ScPd2Sb (Immm)

ScPd2Sb was built from YPd2Sb (Fm-3m) by replacing Y by Sc, then relaxing it anew from a structure of space group Pnma.

Method
r2SCAN: meta-GGA DFT (our DFT code), gave the structure
HSE06: hybrid DFT (our DFT code), relaxed for itself
PBEsol: plane-wave DFT (VASP), relaxed for itself
PBEsol+SOC: plane-wave DFT (our DFT code), relaxed for itself

Computing times, on virtual CPUs of a shared AMD EPYC server
Method | k-points | One run
r2SCAN (our DFT code) | 4×5×6 | 87 s on 2 CPUs
r2SCAN (VASP) | 4×5×6 | not given
PBEsol (VASP) | 4×5×6 | not given
PBEsol+SOC (our DFT code) | 4×5×6 | 72 s on 6 CPUs
MN15-L (VASP) | 4×5×6 | not given
r2SCAN+SOC (our DFT code) | 4×5×6 | 92 s on 6 CPUs
HSE06 (our DFT code) | 4×5×6 | 78 s on 12 CPUs
RPA@r2SCAN (VASP) | n/a | not given
One run is the wall time to compute the 16-atom cell from scratch, at fixed geometry with those k-points, plus any analysis of its bands, orbitals and charges, which differs between methods. The RPA's time for a cell covers about twenty starts of its program, on the primitive cell and several k-meshes, which count as one run.

An atom moved by 1.0 Å as the cell relaxed, so its bonds may not be those that it was built with. The cell relaxed into a higher symmetry, space group 71. The cell's proportions changed by 46% as it relaxed. To within 0.02 Å, the relaxed crystal has the higher symmetry I4/mmm. In a test of crystals so near a higher symmetry, about one in twenty had stopped over 1 meV per atom short of its minimum. HSE06 tends to make a metal's bands too wide and its moments too large, so a GGA is often nearer to measurement. The density of states is a broadened average over interpolated bands, and can be 20% or more from the value at the Fermi level itself.

Properties
Property | Method and value
Formation energy (eV/atom) | r2SCAN gives −0.876, HSE06 gives −1.072, PBEsol gives −0.858, PBEsol+SOC gives −0.852
Volume per atom (Å³) | r2SCAN gives 17.69, HSE06 gives 17.63, PBEsol gives 17.28, PBEsol+SOC gives 17.25
Density of states within 0.4 eV of E_F (states/eV per atom) | r2SCAN gives 0.24, HSE06 gives 0.16, PBEsol gives 0.28, PBEsol+SOC gives 0.28

It has no band gap in r2SCAN, and the states at the Fermi level are mainly Sc d and Pd d. It has none in HSE06 either.

Stability
At 0 K, the machine-learned potential PET-OMat-S finds no imaginary vibration in a supercell of 32 atoms. The RPA's numerical error is about 5 meV per atom in a crystal with a clear gap and 15 in one without, or at times three times that, so it doesn't resolve smaller differences. In RPA@r2SCAN (VASP), at the r2SCAN geometry, this crystal's formation energy from the elements is −0.912 eV/atom, and another structure, of space group Fm-3m, lies 15 meV/atom higher.

Structure
data_ScPd2Sb
_symmetry_space_group_name_H-M 'Immm'
_symmetry_Int_Tables_number 71
_cell_length_a 4.317
_cell_length_b 4.322
_cell_length_c 7.585
_cell_angle_alpha 90
_cell_angle_beta 90
_cell_angle_gamma 90
loop_
_atom_site_label
_atom_site_fract_x
_atom_site_fract_y
_atom_site_fract_z
Sc1 0.5 0 0
Pd1 0 0 0.25
Sb1 0 0.5 0